Relaxed structures: Cd2Sn2AsSb3

In Cd2Sn2AsSb3, a fraction x of the Sn atoms was replaced by Si. Every composition used one cell of 8 atoms with 2 of these sites, and the atoms and the lattice relaxed.

Cd2Sn2AsSb3 (C2), relaxed in r2SCAN+rVV10 (our DFT code):
{"group": "C2", "cell": {"a": 14.132, "b": 6.448, "c": 6.412, "beta": 116.44}, "sites": [["As", "2b", 0, 0.7578, 0.5], ["Cd", "4c", 0.1187, 0.9992, 0.8555], ["Sb", "2a", 0, 0.2648, 0], ["Sb", "4c", 0.2497, 0.2642, 0.7546], ["Sn", "4c", 0.1219, 0.5233, 0.3822]]}

Cd2Sn2AsSb3 (C2), relaxed in HISS (our DFT code):
{"group": "C2", "cell": {"a": 14.115, "b": 6.422, "c": 6.389, "beta": 116.37}, "sites": [["As", "2b", 0, 0.7555, 0.5], ["Cd", "4c", 0.1195, 0.9996, 0.8572], ["Sb", "2a", 0, 0.2677, 0], ["Sb", "4c", 0.2497, 0.2638, 0.7508], ["Sn", "4c", 0.1217, 0.523, 0.382]]}

Cd2Sn2AsSb3 (C2), relaxed in LDA (CP2K):
{"group": "C2", "cell": {"a": 13.986, "b": 6.365, "c": 6.341, "beta": 116.43}, "sites": [["As", "2b", 0, 0.76, 0.5], ["Cd", "4c", 0.1192, 0.999, 0.857], ["Sb", "2a", 0, 0.264, 0], ["Sb", "4c", 0.2495, 0.2637, 0.7543], ["Sn", "4c", 0.1218, 0.5233, 0.3821]]}

Cd2SnSiAsSb3 (P1), relaxed in PBEsol (our DFT code):
8
Lattice="6.8273 -3.1476 -0.0406 6.8385 3.1723 -0.0458 -2.779 -0.0096 5.6325" pbc="T T T"
Sb 6.852 -1.383 0.096
Cd 11.659 -0.003 0.732
Sb 9.453 1.561 1.354
Si 7.411 0.171 2.097
As 5.573 1.559 2.726
Sn 3.451 0.14 3.437
Sb 8.106 -1.359 4.058
Cd -0.734 -0.002 4.826

Cd2SnSiAsSb3 (P1), relaxed in r2SCAN+rVV10 (our DFT code):
8
Lattice="6.8189 -3.155 -0.0526 6.8318 3.1833 -0.0554 -2.7847 -0.0082 5.6457" pbc="T T T"
Sb 6.842 -1.37 0.085
Cd 11.645 0 0.713
Sb 9.435 1.57 1.355
Si 7.398 0.175 2.088
As 5.564 1.55 2.721
Sn 3.443 0.143 3.436
Sb 8.097 -1.36 4.041
Cd -0.741 -0.001 4.834

Cd2SnSiAsSb3 (P1), relaxed in HISS (our DFT code):
8
Lattice="6.8102 -3.15 -0.0513 6.8229 3.178 -0.0539 -2.78 -0.008 5.6375" pbc="T T T"
Sb 6.831 -1.356 0.083
Cd 11.621 0.005 0.709
Sb 9.418 1.575 1.374
Si 7.392 0.17 2.086
As 5.553 1.534 2.716
Sn 3.444 0.142 3.436
Sb 8.099 -1.363 4.025
Cd -0.737 -0.001 4.829

Cd2SnSiAsSb3 (P1), relaxed in HSE06 (VASP):
8
Lattice="6.8467 -3.1668 -0.051 6.8599 3.1959 -0.0545 -2.7949 -0.009 5.6697" pbc="T T T"
Sb 6.87 -1.366 0.085
Cd 11.686 0.005 0.715
Sb 9.468 1.58 1.376
Si 7.429 0.172 2.098
As 5.585 1.545 2.732
Sn 3.46 0.142 3.455
Sb 8.138 -1.367 4.051
Cd -0.738 -0.002 4.857

Cd2SnSiAsSb3 (P1), relaxed in LDA (CP2K):
8
Lattice="6.7692 -3.1183 -0.0433 6.7801 3.1423 -0.0444 -2.7562 -0.0058 5.5838" pbc="T T T"
Sb 6.793 -1.368 0.082
Cd 11.556 0.001 0.717
Sb 9.377 1.556 1.354
Si 7.349 0.168 2.077
As 5.516 1.548 2.704
Sn 3.422 0.143 3.408
Sb 8.043 -1.355 4.021
Cd -0.729 -0.003 4.786

Cd2Si2AsSb3 (C2), relaxed in r2SCAN (our DFT code):
{"group": "C2", "cell": {"a": 13.205, "b": 6.273, "c": 6.212, "beta": 117.07}, "sites": [["As", "2b", 0, 0.7269, 0.5], ["Cd", "4c", 0.1195, 0.9975, 0.8585], ["Sb", "2a", 0, 0.2981, 0], ["Sb", "4c", 0.2495, 0.2643, 0.7209], ["Si", "4c", 0.1201, 0.5237, 0.383]]}

Cd2Si2AsSb3 (C2), relaxed in r2SCAN+rVV10 (our DFT code):
{"group": "C2", "cell": {"a": 13.142, "b": 6.246, "c": 6.185, "beta": 117.09}, "sites": [["As", "2b", 0, 0.7274, 0.5], ["Cd", "4c", 0.1192, 0.9975, 0.8582], ["Sb", "2a", 0, 0.2976, 0], ["Sb", "4c", 0.2495, 0.2643, 0.7215], ["Si", "4c", 0.1202, 0.5237, 0.3831]]}

Cd2Si2AsSb3 (C2), relaxed in LDA (CP2K):
{"group": "C2", "cell": {"a": 13.099, "b": 6.164, "c": 6.115, "beta": 116.89}, "sites": [["As", "2b", 0, 0.731, 0.5], ["Cd", "4c", 0.1193, 0.9975, 0.8586], ["Sb", "2a", 0, 0.2947, 0], ["Sb", "4c", 0.2494, 0.2642, 0.7238], ["Si", "4c", 0.1205, 0.5235, 0.3828]]}
